Magnetic moments of KNiBO3 (P212121)

The starting structure is that of KMgBO3 (P213), with Mg replaced by Ni.

Method
VASP relaxed the atoms and the lattice in PBE+U, with PBE PAW potentials (B, O, K_sv, Ni_pv), a 520 eV cutoff, Gaussian smearing of 0.05 eV, U = 6.2 eV on Ni d and 3×3×3 k-points along the computed cell's own vectors. r2SCAN was run once at that geometry, with no U, from the same starting spins. The spins are collinear and spin–orbit coupling is left out, so no moment has an orbital part. An atom's moment is the part within a sphere round it, so the atoms' moments needn't add up to the cell's. In a test, such moments on V to Ni lay typically 0.2 to 0.4 μB from measured ordered moments. In a test, a search of spin orders like the one below ended with antiparallel spins for three in four known antiferromagnets, and with parallel ones for seven in eight ferromagnets.

Computing times, on virtual CPUs of a shared server
Method | k-points | Work | Runs | Total CPU time
PBE+U (VASP) | 3×3×3 | 1 cell of 24 atoms, relaxed | 6 | 92 min
r2SCAN (VASP) | 3×3×3 | 1 cell of 24 atoms, fixed geometry | 1 | 59 min
A total includes any relaxation, mostly from another method's geometry, and further runs for band edges, spin states, other properties or references, whose cells and meshes can differ.

The relaxed crystal lies within 0.1 Å of the higher symmetry P213. In a test of crystals so near a higher symmetry, about one in twenty had stopped over 1 meV per atom short of its minimum. The PBE+U formation energy is against the pure elements, each relaxed by the same method but with no U on Ni. It includes the fitted corrections of Wang et al. (2021) that the Materials Project uses: −0.687 eV for each O and −2.541 eV for each Ni. In a test on known compounds, such values lay typically 0.05 eV per atom from measured enthalpies, and over 0.18 in one case of ten. It doesn't show whether the crystal is stable against other compounds.

Structure
The crystal is orthorhombic (P212121). Its 24-atom cell in fractional coordinates:
a, b, c = 6.879, 6.869, 6.883 Å; α, β, γ = 90°, 90°, 90°
B 0.09 0.5892 0.9102
B 0.59 0.9108 0.0898
B 0.91 0.0892 0.5898
B 0.41 0.4108 0.4102
O 0.9576 0.5769 0.759
O 0.2413 0.4567 0.9216
O 0.0769 0.7396 0.0432
O 0.4576 0.9231 0.241
O 0.7413 0.0433 0.0784
O 0.5769 0.7604 0.9568
O 0.0424 0.0769 0.741
O 0.7587 0.9567 0.5784
O 0.9231 0.2396 0.4568
O 0.5424 0.4231 0.259
O 0.2587 0.5433 0.4216
O 0.4231 0.2604 0.5432
K 0.369 0.8691 0.631
K 0.869 0.6309 0.369
K 0.631 0.3691 0.869
K 0.131 0.1309 0.131
Ni 0.6439 0.1442 0.3554
Ni 0.1439 0.3558 0.6446
Ni 0.3561 0.6442 0.1446
Ni 0.8561 0.8558 0.8554

Spin moments in μB, in the same order of atoms:
PBE+U: 0.00 0.00 0.00 0.00 0.00 0.00 −0.04 0.00 0.00 −0.04 0.00 0.00 0.04 0.00 0.00 0.04 0.00 0.00 0.00 0.00 1.78 1.78 −1.78 −1.78
r2SCAN: 0.00 0.00 0.00 0.00 0.00 0.00 −0.07 0.00 0.00 −0.07 0.00 0.00 0.07 0.00 0.00 0.07 0.00 0.00 0.00 0.00 1.64 1.64 −1.64 −1.64

Results
Net spin moment of the 24-atom cell: PBE+U gives 0.00 μB, r2SCAN gives 0.00 μB
Formation energy: PBE+U gives −2.136 eV/atom
Volume: PBE+U gives 13.55 Å³ per atom

In PBE+U the state given has antiparallel spins that cancel, and a gap at the computed k-points. Its spins started with sizes of 3 μB on Ni. The crystal was first relaxed from a start with parallel spins, and two other patterns of signs were then tried at that geometry. The lower lay 42 meV per atom of Ni below the first state, so it was relaxed in its turn and is the one given. The first had parallel spins, with a net moment of 8.00 μB for this cell. An order that wasn't tried may lie lower. The relaxation kept the symmetry of the atoms and their starting spins. Any distortions of under 0.02 Å were then averaged out. The crystal started in the space group P213 and ended in P212121. That change may belong to this one state at 0 K, and need not be seen in a sample.